Crystal record: K2Ni5Sn3 (I4/mmm)

The starting structure is that of K2Mg5Sn3 (I4/mmm), with Mg replaced by Ni.

VASP relaxed the atoms and the lattice in PBE, with PBE PAW potentials (K_sv, Ni_pv, Sn_d), a 520 eV cutoff, Gaussian smearing of 0.1 eV and 6×6×6 k-points along the computed cell's own vectors. The spins are collinear and spin–orbit coupling is left out, so no moment has an orbital part. An atom's moment is the part within a sphere round it, so the atoms' moments needn't add up to the cell's.

Computing times, on virtual CPUs of a shared Intel Xeon server
Method | k-points | Work | Runs | Total CPU time
PBE (VASP) | 6×6×6 | 1 cell of 10 atoms, relaxed | 10 | 4 h
A total includes any relaxation, mostly from another method's geometry, and further runs for band edges, spin states, other properties or references, whose cells and meshes can differ.

A machine-learned potential finds that the relaxed structure, once disturbed, distorts and gains about 20 meV per atom or more. The PBE formation energy is against the pure elements, each relaxed by the same method, and has no fitted corrections. In a test on known compounds, such values lay typically 0.05 eV per atom from measured enthalpies, and over 0.18 in one case of ten. It doesn't show whether the crystal is stable against other compounds.

The crystal is tetragonal (I4/mmm). Its 10-atom cell in extended XYZ format, in Å:
10
Lattice="0 -4.4037 0 -4.4037 0 0 2.2019 -2.2019 -10.8588" pbc="T T T"
K 0 -4.404 -4.132
K -2.202 -2.202 -6.727
Ni 0 -2.202 -1.327
Ni -2.202 -4.404 -1.327
Ni -2.202 -4.404 -9.532
Ni 0 -2.202 -9.532
Ni -2.202 -2.202 0
Sn 0 0 0
Sn -2.202 -2.202 -2.693
Sn 0 -4.404 -8.166

Spin moments in μB, in the same order of atoms:
PBE: 0.00 0.00 0.00 0.00 0.00 0.00 0.00 0.00 0.00 0.00

Net spin moment of the 10-atom cell: PBE gives 0.00 μB
Formation energy: PBE gives −0.112 eV/atom
Volume: PBE gives 21.06 Å³ per atom

In PBE the state given has no atom with a moment of 0.1 μB or more, and no gap or one of under 0.1 eV. Its spins started with sizes of 1.5 μB on Ni. The crystal was first relaxed from a start with parallel spins, and two other patterns of signs were then tried at that geometry. Both ended with much the same moments as the first. An order that wasn't tried may lie lower. The relaxation kept the symmetry of the atoms and their starting spins. Any distortions of under 0.02 Å were then averaged out.